Crystal record: SnGeBi4Se8 (R3m)

SnGeBi4Se8 was derived from SnGeIn4Se8 (R3m) by replacing In by Bi.

The geometry is from PBEsol (VASP, 500 eV cutoff) under symmetry constraints. Single-point runs followed with the hybrid HSE06 (VASP). Values from the machine-learned potential MACE-MPA-0 follow a separate relaxation.

Computing times, on virtual CPUs of a shared Intel Xeon server
Method | k-points | One run
PBEsol (VASP) | 5×5×5 | 3.1 min on 4 CPUs
r2SCAN (VASP) | 5×5×5 | 3.7 min on 8 CPUs
r2SCAN-L (VASP) | 5×5×5 | 15 min on 16 CPUs
HSE06 (VASP) | 3×3×3 | 18 min on 16 CPUs
MACE-MPA-0 | n/a | under 1 s on 1 CPU
One run is the wall time to compute the 14-atom cell from scratch, at fixed geometry with those k-points, plus any analysis of its bands, orbitals and charges, which differs between methods.

Spin-orbit coupling is left out of the properties listed below, though the crystal holds Bi. Optical values are for the mean permittivity over polarisations, from direct transitions, broadened by 0.1 eV or more, and lack excitons, local fields and phonons. They have a k-mesh of their own (8×8×8), which can leave them a few per cent off. For HSE06 they come from the transitions of PBEsol, all moved by the difference between the direct gaps, which can jump by a few tenths of an eV where that gap changes its k-point or its bands. The onset of absorption is not the band gap. In tests on known crystals, it was typically 23% too low in PBEsol and 8% too low in r2SCAN, but 9% too high with the hybrid HSE06.

data_SnGeBi4Se8
_symmetry_space_group_name_H-M 'R3m'
_symmetry_Int_Tables_number 160
_cell_length_a 8.504
_cell_length_b 8.504
_cell_length_c 20.763
_cell_angle_alpha 90
_cell_angle_beta 90
_cell_angle_gamma 120
loop_
_atom_site_label
_atom_site_fract_x
_atom_site_fract_y
_atom_site_fract_z
Ge1 0 0 0.7592
Se1 0 0 0.6257
Se2 0 0 0.1352
Se3 0.303 0.1515 0.2937
Se4 0.002 0.501 0.1321
Bi1 0 0 0.9986
Bi2 0.1712 0.3423 0.2111
Sn1 0 0 0.3842

Sn has 6 Se at 2.92 to 2.97 Å; Ge has 4 Se at 2.60 to 2.77 Å.

At 0 K, MACE-MPA-0 finds no imaginary vibration at the zone centre.

Band gap (eV): PBEsol gives 0.34, HSE06 gives 0.76
Formation energy (eV/atom): PBEsol gives −0.259, MACE-MPA-0 gives −0.314
Volume per atom (Å³): PBEsol gives 30.96, MACE-MPA-0 gives 32.04
Onset of strong absorption (10 per μm), in eV: PBEsol gives 0.90, HSE06 gives 1.15
Reflectance at 589 nm (%): PBEsol gives 44.1, HSE06 gives 45.1
Refractive index at 589 nm: PBEsol gives 4.08, HSE06 gives 4.44

In PBEsol the gap is indirect; the conduction edge is mainly Bi p and Se s. TM in the program VASP has no result, as its relaxation didn't settle in 14 steps.